KLi3TiS4 (P-43m)

The starting structure is a calculated one, made by putting other elements into a structure from the Materials Project or the Crystallography Open Database and relaxing it with the learned potential PET-OMat.

Method
HSE06: hybrid DFT (VASP), gave the structure
r2SCAN: meta-GGA DFT (VASP), relaxed for itself

Computing times, on virtual CPUs of a shared Intel Xeon server
Method | k-points | One run
HSE06 (VASP) | 3×3×3 | not given
r2SCAN (VASP) | 5×5×5 | not given
rSCAN (GPAW) | 5×5×5 | 2.2 min on 2 CPUs
mTASK (VASP) | 5×5×5 | not given
DD-r2SCANH (VASP) | 3×3×3 | not given
PBEsol+DMFT (w2dynamics) | 6×6×6 | not given
One run is the wall time to compute the 9-atom cell from scratch, at fixed geometry with those k-points, plus any analysis of its bands, orbitals and charges, which differs between methods. One run of DD-r2SCANH (VASP) leaves out the run for its permittivity. Semilocal runs correct the energies, forces and stresses of HSE06 (VASP) for a coarse k-mesh, and a single run's time leaves them out. DMFT's k-points and times are for primitive cells, which can have fewer atoms, and one run covers its bands and all the iterations of its loop.

The formation energy's elemental references include the S8 molecule. For the thermal conductivity, force constants were fitted to randomly displaced supercells, with k-meshes of their own, for the phonons' Boltzmann equation with three-phonon, four-phonon and isotope scattering. The crystal is perfect, ordered and at its 0 K volume, and conduction and scattering by electrons are left out. With r2SCAN or PBEsol, half of about 90 measured crystals came within a fifth and nine in ten within a factor of 2, not counting the softest and most anharmonic, for which no value is given. Heat that tunnels between modes is added, by Wigner's formula. Where no program gave Born charges under r2SCAN, PBEsol's were used, which in eleven tests changed a value by up to 4%. A random alloy can conduct several times less than an ordered one, and tens of times less if its masses differ widely. The HSE06 k-mesh is coarse, which can put its gap about 0.05 eV off.

Structure
The crystal is cubic (P-43m). Its primitive cell in fractional coordinates:
a, b, c = 6.112, 6.112, 6.112 Å; α, β, γ = 90°, 90°, 90°
Li 0 0.5 0.5
Li 0.5 0 0.5
Li 0.5 0.5 0
S 0.2892 0.2892 0.2892
S 0.2892 0.7108 0.7108
S 0.7108 0.7108 0.2892
S 0.7108 0.2892 0.7108
K 0 0 0
Ti 0.5 0.5 0.5

Stability
At 0 K, PBEsol in the program VASP finds almost no stiffness against one strain.

Properties
Method | Band gap (eV) | Formation energy (eV/atom) | Volume per atom (Å³) | Mean lattice thermal conductivity at 300 K (W/(m K))
HSE06 | 3.93 | −1.483 | 25.36 | n/a
r2SCAN | 3.10 | −1.562 | 25.29 | 2.17

In HSE06 the gap is indirect; the conduction edge is mainly Ti d. The hybrid DD-r2SCANH in the program VASP disagrees on the band gap, giving 5.24 eV. Dynamical mean-field theory (PBEsol+DMFT in w2dynamics; U = 3.7 eV and J = 0.57 eV on Ti d; a static U of 3 eV on S p) describes the paramagnet at 600 K. Such results depend on U and J, and a gap is typically 0.6 eV off. The paramagnet is an insulator, whose states are 1% Ti d just below the gap and 75% just above. It has a gap of about 3.0 eV and no large unscreened d moment.